Relaxed structures: RbCaH3

In RbCaH3, every H atom was replaced by Cl or Br. Each began in the structure of RbCaH3, and the atoms and the lattice relaxed within its symmetry.

RbCaH3 (Pm-3m), relaxed in MS-PBEl (VASP):
{"group": "Pm-3m", "cell": {"a": 4.611}, "sites": [["Ca", "1b", 0.5, 0.5, 0.5], ["H", "3c", 0, 0.5, 0.5], ["Rb", "1a", 0, 0, 0]]}

RbCaH3 (Pm-3m), relaxed in SCAN (VASP):
{"group": "Pm-3m", "cell": {"a": 4.515}, "sites": [["Ca", "1b", 0.5, 0.5, 0.5], ["H", "3c", 0, 0.5, 0.5], ["Rb", "1a", 0, 0, 0]]}

RbCaH3 (Pm-3m), relaxed in M06-SX (VASP):
{"group": "Pm-3m", "cell": {"a": 4.564}, "sites": [["Ca", "1b", 0.5, 0.5, 0.5], ["H", "3c", 0, 0.5, 0.5], ["Rb", "1a", 0, 0, 0]]}

RbCaH3 (Pm-3m), relaxed in optB88-vdW (SIESTA):
{"group": "Pm-3m", "cell": {"a": 4.496}, "sites": [["Ca", "1b", 0.5, 0.5, 0.5], ["H", "3c", 0, 0.5, 0.5], ["Rb", "1a", 0, 0, 0]]}

RbCaCl3 (Pm-3m), unstable to distortion according to a learned potential, relaxed in HSE06 (our DFT code):
{"group": "Pm-3m", "cell": {"a": 5.401}, "sites": [["Ca", "1b", 0.5, 0.5, 0.5], ["Cl", "3c", 0, 0.5, 0.5], ["Rb", "1a", 0, 0, 0]]}

RbCaCl3 (Pm-3m), unstable to distortion according to a learned potential, relaxed in PBEsol (ABINIT):
{"group": "Pm-3m", "cell": {"a": 5.321}, "sites": [["Ca", "1b", 0.5, 0.5, 0.5], ["Cl", "3c", 0, 0.5, 0.5], ["Rb", "1a", 0, 0, 0]]}

RbCaCl3 (Pm-3m), unstable to distortion according to a learned potential, relaxed in r2SCAN (our DFT code):
{"group": "Pm-3m", "cell": {"a": 5.369}, "sites": [["Ca", "1b", 0.5, 0.5, 0.5], ["Cl", "3c", 0, 0.5, 0.5], ["Rb", "1a", 0, 0, 0]]}

RbCaCl3 (Pm-3m), unstable to distortion according to a learned potential, relaxed in SCAN (VASP):
{"group": "Pm-3m", "cell": {"a": 5.362}, "sites": [["Ca", "1b", 0.5, 0.5, 0.5], ["Cl", "3c", 0, 0.5, 0.5], ["Rb", "1a", 0, 0, 0]]}

RbCaCl3 (Pm-3m), unstable to distortion according to a learned potential, relaxed in optB88-vdW (SIESTA):
{"group": "Pm-3m", "cell": {"a": 5.343}, "sites": [["Ca", "1b", 0.5, 0.5, 0.5], ["Cl", "3c", 0, 0.5, 0.5], ["Rb", "1a", 0, 0, 0]]}

RbCaBr3 (Pm-3m), unstable to distortion according to a learned potential, relaxed in HSE06 (our DFT code):
{"group": "Pm-3m", "cell": {"a": 5.708}, "sites": [["Br", "3c", 0, 0.5, 0.5], ["Ca", "1b", 0.5, 0.5, 0.5], ["Rb", "1a", 0, 0, 0]]}

RbCaBr3 (Pm-3m), unstable to distortion according to a learned potential, relaxed in LDA (GPAW):
{"group": "Pm-3m", "cell": {"a": 5.514}, "sites": [["Br", "3c", 0, 0.5, 0.5], ["Ca", "1b", 0.5, 0.5, 0.5], ["Rb", "1a", 0, 0, 0]]}

RbCaBr3 (Pm-3m), unstable to distortion according to a learned potential, relaxed in MS-PBEl (VASP):
{"group": "Pm-3m", "cell": {"a": 5.812}, "sites": [["Br", "3c", 0, 0.5, 0.5], ["Ca", "1b", 0.5, 0.5, 0.5], ["Rb", "1a", 0, 0, 0]]}

RbCaBr3 (Pm-3m), unstable to distortion according to a learned potential, relaxed in SCAN (VASP):
{"group": "Pm-3m", "cell": {"a": 5.666}, "sites": [["Br", "3c", 0, 0.5, 0.5], ["Ca", "1b", 0.5, 0.5, 0.5], ["Rb", "1a", 0, 0, 0]]}

RbCaBr3 (Pm-3m), unstable to distortion according to a learned potential, relaxed in M06-SX (VASP):
{"group": "Pm-3m", "cell": {"a": 5.69}, "sites": [["Br", "3c", 0, 0.5, 0.5], ["Ca", "1b", 0.5, 0.5, 0.5], ["Rb", "1a", 0, 0, 0]]}

RbCaBr3 (Pm-3m), unstable to distortion according to a learned potential, relaxed in optB88-vdW (SIESTA):
{"group": "Pm-3m", "cell": {"a": 5.646}, "sites": [["Br", "3c", 0, 0.5, 0.5], ["Ca", "1b", 0.5, 0.5, 0.5], ["Rb", "1a", 0, 0, 0]]}
